Crystal record: CuP2SbSe6 (C2)

CuP2SbSe6 was derived from AgP2VSe6 (C2) by replacing V by Sb, then replacing Ag by Cu.

How was it computed?
r2SCAN+D3(BJ): meta-GGA DFT (VASP), gave the structure
PBE+D3(BJ): plane-wave DFT (VASP), relaxed for itself
MACE-MPA-0+D3(BJ): machine-learned potential, relaxed for itself

Computing times, on virtual CPUs of a shared server
Method | k-points | One run
r2SCAN+D3(BJ) (VASP) | 4×4×4 | not given
r2SCAN+D3(BJ) (GPAW) | 4×4×4 | 3.6 min on 4 CPUs
PBE+D3(BJ) (VASP) | 4×4×4 | not given
r2SCAN+rVV10 (VASP) | 4×4×4 | not given
MACE-MPA-0+D3(BJ) | n/a | under 1 s on 1 CPU
One run is the wall time to compute the 10-atom cell from scratch, at fixed geometry with those k-points, plus any analysis of its bands, orbitals and charges, which differs between methods.

A machine-learned potential finds that this structure, once disturbed, distorts and gains at least 12 meV per atom. The formation energy's elemental references include orthorhombic P.

Where are the atoms?
data_CuP2SbSe6
_symmetry_space_group_name_H-M 'C2'
_symmetry_Int_Tables_number 5
_cell_length_a 6.468
_cell_length_b 11.256
_cell_length_c 7.014
_cell_angle_alpha 90
_cell_angle_beta 106.99
_cell_angle_gamma 90
loop_
_atom_site_label
_atom_site_fract_x
_atom_site_fract_y
_atom_site_fract_z
P1 0.0527 0.0065 0.1671
Sb1 0 0.6709 0
Se1 0.2336 0.3527 0.7447
Se2 0.2267 0.1752 0.2606
Se3 0.2548 0.493 0.2529
Cu1 0 0.3078 0

What does the calculation predict?
Property | r2SCAN+D3(BJ) | PBE+D3(BJ) | MACE-MPA-0+D3(BJ)
Band gap (eV) | 1.08 | 0.68 | n/a
Formation energy (eV/atom) | −0.159 | −0.100 | −0.125
Volume per atom (Å³) | 24.42 | 23.77 | 24.43
Harmonic-mean electron mass (m_e) | 0.615 | n/a | n/a

In r2SCAN+D3(BJ) the gap is indirect; the valence edge is mainly Se p and Cu d. Local-orbital LDA in the program SIESTA disagrees on the harmonic-mean electron mass, giving 0.201 m_e.

What is known of its stability?
At 0 K, MACE-MPA-0+D3(BJ) finds it unstable, with imaginary vibration at the zone centre (down to 64i cm⁻¹).